Relaxed structures: Fe2Pt2Pd5

Films of Fe2Pt2Pd5 with (010) faces were cut to different thicknesses. Each has the bulk's composition, and bare surfaces. Indices refer to the conventional cell of the ordered crystal (C2/m). The in-plane lattice was held at the bulk's, and all atoms relaxed.

Fe2Pt2Pd5 (C2/m), spin-polarized, relaxed in r2SCAN:
{"group": "C2/m", "cell": {"a": 8.717, "b": 3.799, "c": 8.291, "beta": 107.64}, "sites": [["Fe", "4i", 0.0013, 0, 0.6717], ["Pd", "2a", 0, 0, 0], ["Pd", "4i", 0.161, 0.5, 0.5547], ["Pd", "4i", 0.1646, 0.5, 0.8834], ["Pt", "4i", 0.1631, 0.5, 0.2271]]}

The (010) surface of Fe2Pt2Pd5 (C2/m), 3.8 Å film, spin-polarized, relaxed in PBEsol:
18
Lattice="8.1822 0 0 -2.6665 8.2088 0 0 0 14.8943" pbc="T T F"
Pd 6.903 1.281 6.441
Pd 4.022 1.393 6.388
Pd -1.333 4.104 6.415
Pd 1.493 6.816 6.388
Pd -1.387 6.928 6.441
Pt 1.364 1.465 6.662
Pt 4.152 6.744 6.662
Fe 1.444 4.04 6.835
Fe 4.072 4.168 6.835
Fe 5.405 0.064 8.059
Fe 0.111 8.145 8.059
Pt 5.485 2.64 8.232
Pt 0.03 5.569 8.232
Pd 0 0 8.479
Pd 2.827 2.712 8.506
Pd -0.054 2.823 8.453
Pd 5.57 5.385 8.453
Pd 2.689 5.497 8.506

The (010) surface of Fe2Pt2Pd5 (C2/m), 3.8 Å film, spin-polarized, relaxed in r2SCAN:
18
Lattice="8.2903 0.0303 0 -2.6714 8.297 0 0 0 14.8943" pbc="T T F"
Pd 7.024 1.329 6.414
Pd 4.062 1.428 6.359
Pd -1.336 4.148 6.401
Pd 1.557 6.899 6.359
Pd -1.406 6.999 6.414
Pt 1.386 1.495 6.684
Pt 4.233 6.833 6.684
Fe 1.492 4.059 6.887
Fe 4.127 4.268 6.887
Fe 5.463 0.12 8.008
Fe 0.156 8.207 8.008
Pt 5.569 2.684 8.21
Pt 0.05 5.643 8.21
Pd 0 0 8.493
Pd 2.893 2.751 8.535
Pd -0.07 2.85 8.481
Pd 5.689 5.477 8.481
Pd 2.726 5.577 8.535

The (010) surface of Fe2Pt2Pd5 (C2/m), 5.7 Å film, spin-polarized, relaxed in PBEsol:
27
Lattice="8.1822 0 0 -2.6665 8.2088 0 0 0 16.7886" pbc="T T F"
Pd 4.087 1.343 6.533
Pd 6.815 1.29 6.457
Pt 1.405 1.42 6.535
Pd -1.333 4.104 6.502
Pt 4.111 6.789 6.535
Pd -1.3 6.919 6.457
Pd 1.428 6.866 6.533
Fe 1.353 4.047 6.69
Fe 4.163 4.162 6.69
Pd 0 0 8.394
Fe 2.686 0.011 8.394
Pd 0.002 2.721 8.394
Pt 5.463 2.694 8.394
Pd 2.776 2.775 8.394
Pd 2.74 5.434 8.394
Pt 0.053 5.515 8.394
Pd 5.514 5.487 8.394
Fe 2.83 8.198 8.394
Fe 1.353 4.047 10.099
Fe 4.163 4.162 10.099
Pd 4.087 1.343 10.256
Pd 6.815 1.29 10.332
Pt 1.405 1.42 10.254
Pd -1.333 4.104 10.286
Pt 4.111 6.789 10.254
Pd -1.3 6.919 10.332
Pd 1.428 6.866 10.256

The (010) surface of Fe2Pt2Pd5 (C2/m), 5.7 Å film, spin-polarized, relaxed in r2SCAN:
27
Lattice="8.2903 0.0303 0 -2.6714 8.297 0 0 0 16.7886" pbc="T T F"
Pd 6.916 1.328 6.437
Pd -1.297 6.999 6.437
Pt 1.44 1.434 6.529
Pd 4.161 1.366 6.525
Pd -1.336 4.148 6.491
Pt 4.179 6.893 6.529
Pd 1.458 6.961 6.525
Fe 1.409 4.074 6.705
Fe 4.21 4.253 6.705
Pd 0 0 8.394
Fe 2.706 0.013 8.394
Pd 0.005 2.736 8.394
Pt 5.549 2.747 8.394
Pd 2.836 2.808 8.394
Pd 2.782 5.519 8.394
Pt 0.07 5.58 8.394
Pd 5.614 5.592 8.394
Fe 2.913 8.314 8.394
Fe 1.409 4.074 10.084
Fe 4.21 4.253 10.084
Pt 1.44 1.434 10.259
Pd 4.161 1.366 10.264
Pd -1.336 4.148 10.297
Pt 4.179 6.893 10.259
Pd 1.458 6.961 10.264
Pd 6.916 1.328 10.351
Pd -1.297 6.999 10.351

The (010) surface of Fe2Pt2Pd5 (C2/m), 7.6 Å film, spin-polarized, relaxed in PBEsol:
36
Lattice="8.1822 0 0 -2.6665 8.2088 0 0 0 18.6828" pbc="T T F"
Pd -1.333 4.104 6.448
Pd 4.069 1.346 6.546
Pd 6.825 1.283 6.46
Pt 1.393 1.423 6.544
Pt 4.122 6.786 6.544
Pd -1.309 6.926 6.46
Pd 1.447 6.863 6.546
Fe 1.423 4.061 6.681
Fe 4.093 4.148 6.681
Pt 5.456 2.729 8.339
Pt 0.059 5.48 8.339
Pd 0 0 8.415
Fe 2.671 0.007 8.355
Pd 0.032 2.76 8.38
Pd 2.744 2.784 8.446
Pd 2.772 5.425 8.446
Pd 5.483 5.449 8.38
Fe 2.845 8.202 8.355
Pd 4.105 1.32 10.236
Pd 1.411 6.888 10.236
Pd 6.817 1.345 10.303
Pt 1.393 1.376 10.344
Pd -1.333 4.104 10.268
Fe 1.338 4.111 10.327
Fe 4.178 4.097 10.327
Pt 4.123 6.833 10.344
Pd -1.301 6.864 10.303
Fe 5.426 0.043 12.001
Fe 0.09 8.166 12.001
Pt 5.456 2.682 12.139
Pd 2.78 2.758 12.137
Pt 0.06 5.527 12.139
Pd 2.735 5.45 12.137
Pd 0 0 12.235
Pd 0.024 2.821 12.222
Pd 5.492 5.388 12.222

The (010) surface of Fe2Pt2Pd5 (C2/m), 7.6 Å film, spin-polarized, relaxed in r2SCAN:
36
Lattice="8.2903 0.0303 0 -2.6714 8.297 0 0 0 18.6828" pbc="T T F"
Pd -1.336 4.148 6.421
Pd 6.912 1.314 6.453
Pt 1.413 1.454 6.532
Pt 4.206 6.874 6.532
Pd -1.293 7.013 6.453
Pd 4.121 1.365 6.563
Pd 1.498 6.962 6.563
Fe 1.466 4.088 6.69
Fe 4.153 4.239 6.69
Pt 5.539 2.792 8.329
Pt 0.08 5.535 8.329
Pd 0 0 8.412
Fe 2.673 0.03 8.358
Pd 0.034 2.787 8.374
Pd 5.584 5.541 8.374
Fe 2.946 8.297 8.358
Pd 2.784 2.834 8.459
Pd 2.835 5.493 8.459
Pd 4.171 1.345 10.224
Pd 1.448 6.982 10.224
Pd 6.92 1.392 10.309
Pd -1.336 4.148 10.271
Fe 4.281 4.149 10.324
Fe 1.338 4.179 10.324
Pd -1.301 6.935 10.309
Pt 1.416 1.386 10.354
Pt 4.203 6.941 10.354
Fe 5.489 0.091 11.993
Fe 0.13 8.237 11.993
Pd 2.834 2.814 12.119
Pd 2.785 5.514 12.119
Pt 5.542 2.725 12.151
Pd 0.043 2.865 12.23
Pd 5.576 5.463 12.23
Pt 0.077 5.602 12.151
Pd 0 0 12.262
